Relaxed structures: TaW2MoS8

In TaW2MoS8, one S atom in 24 (site 4 of 4) was replaced by N, As or Te. All runs used one cell of 36 atoms, in which the atoms and the lattice relaxed.

N substituting for S (site 4 of 4) in TaW2MoS8 (P-6m2), 1 in 24, relaxed in PBE+D3(BJ) (VASP):
{"group": "P31m", "cell": {"a": 5.509, "c": 24.146}, "sites": [["Mo", "3c", 0, 0.3333, 0.0002], ["N", "1a", 0, 0, 0.543], ["S", "1a", 0, 0, 0.0646], ["S", "1a", 0, 0, 0.4302], ["S", "1a", 0, 0, 0.9359], ["S", "2b", "1/3", "2/3", 0.0646], ["S", "2b", "1/3", "2/3", 0.4369], ["S", "2b", "1/3", "2/3", 0.5693], ["S", "2b", "1/3", "2/3", 0.9359], ["S", "3c", 0, 0.3328, 0.6862], ["S", "3c", 0, 0.3331, 0.1845], ["S", "3c", 0, 0.3335, 0.8158], ["S", "3c", 0, 0.3338, 0.3141], ["Ta", "3c", 0, 0.3233, 0.5032], ["W", "1a", 0, 0, 0.2494], ["W", "1a", 0, 0, 0.7511], ["W", "2b", "1/3", "2/3", 0.2492], ["W", "2b", "1/3", "2/3", 0.751]]}

As substituting for S (site 4 of 4) in TaW2MoS8 (P-6m2), 1 in 24, relaxed in PBE+D3(BJ) (VASP):
{"group": "P31m", "cell": {"a": 5.516, "c": 24.272}, "sites": [["As", "1a", 0, 0, 0.576], ["Mo", "3c", 0, 0.3333, 0.0004], ["S", "1a", 0, 0, 0.0643], ["S", "1a", 0, 0, 0.4321], ["S", "1a", 0, 0, 0.9364], ["S", "2b", "1/3", "2/3", 0.0643], ["S", "2b", "1/3", "2/3", 0.4312], ["S", "2b", "1/3", "2/3", 0.5642], ["S", "2b", "1/3", "2/3", 0.9364], ["S", "3c", 0, 0.3332, 0.6877], ["S", "3c", 0, 0.3332, 0.3128], ["S", "3c", 0, 0.3334, 0.184], ["S", "3c", 0, 0.3334, 0.8166], ["Ta", "3c", 0, 0.3329, 0.4976], ["W", "1a", 0, 0, 0.2484], ["W", "1a", 0, 0, 0.7522], ["W", "2b", "1/3", "2/3", 0.2484], ["W", "2b", "1/3", "2/3", 0.7522]]}

Te substituting for S (site 4 of 4) in TaW2MoS8 (P-6m2), 1 in 24, relaxed in PBE+D3(BJ) (VASP):
{"group": "P31m", "cell": {"a": 5.537, "c": 24.497}, "sites": [["Mo", "3c", 0, "1/3", 0.0018], ["S", "1a", 0, 0, 0.065], ["S", "1a", 0, 0, 0.4292], ["S", "1a", 0, 0, 0.9386], ["S", "2b", "1/3", "2/3", 0.065], ["S", "2b", "1/3", "2/3", 0.4272], ["S", "2b", "1/3", "2/3", 0.5582], ["S", "2b", "1/3", "2/3", 0.9385], ["S", "3c", 0, 0.3328, 0.8197], ["S", "3c", 0, 0.3331, 0.3109], ["S", "3c", 0, 0.3334, 0.1837], ["S", "3c", 0, 0.3351, 0.6923], ["Ta", "3c", 0, 0.336, 0.4925], ["Te", "1a", 0, 0, 0.5768], ["W", "1a", 0, 0, 0.2473], ["W", "1a", 0, 0, 0.7557], ["W", "2b", "1/3", "2/3", 0.2473], ["W", "2b", "1/3", "2/3", 0.7562]]}
